In2Al2Se3Te3 (Pm)

The starting structure is that of In2Se3 (C2/m), with 1/2 of the Se replaced by Te and 1/2 of the In replaced by Al in one ordered arrangement.

Method
PBE+D3(BJ): plane-wave DFT (VASP), gave the structure

Computing times, on virtual CPUs of a shared server
Method | k-points | One run
PBE+D3(BJ) (VASP) | 4×8×3 | 4.3 min on 1 CPU
One run is the wall time to compute the 10-atom cell from scratch, at fixed geometry with those k-points, plus any analysis of its bands, orbitals and charges, which differs between methods.

The density of states is a broadened average over interpolated bands, and can be 20% or more from the value at the Fermi level itself.

Structure
data_In2Al2Se3Te3
_symmetry_space_group_name_H-M 'Pm'
_symmetry_Int_Tables_number 6
_cell_length_a 7.02
_cell_length_b 3.926
_cell_length_c 9.796
_cell_angle_alpha 90
_cell_angle_beta 93.41
_cell_angle_gamma 90
loop_
_atom_site_label
_atom_site_fract_x
_atom_site_fract_y
_atom_site_fract_z
Al1 0.3672 0 0.1808
Al2 0.1747 0.5 0.8235
Se1 0.3057 0 0.6971
Se2 0.6631 0 0.3256
Se3 0.4298 0.5 0.0114
In1 0.665 0 0.7774
In2 0.8573 0.5 0.2122
Te1 0.952 0 0.9932
Te2 0.8632 0.5 0.6363
Te3 0.222 0.5 0.3425

Properties
Property | PBE+D3(BJ)
Formation energy (eV/atom) | −0.441
Volume per atom (Å³) | 26.95
Density of states at E_F (states/eV per atom) | 0.09

It has no band gap in PBE+D3(BJ), and the states at the Fermi level are mainly Te p.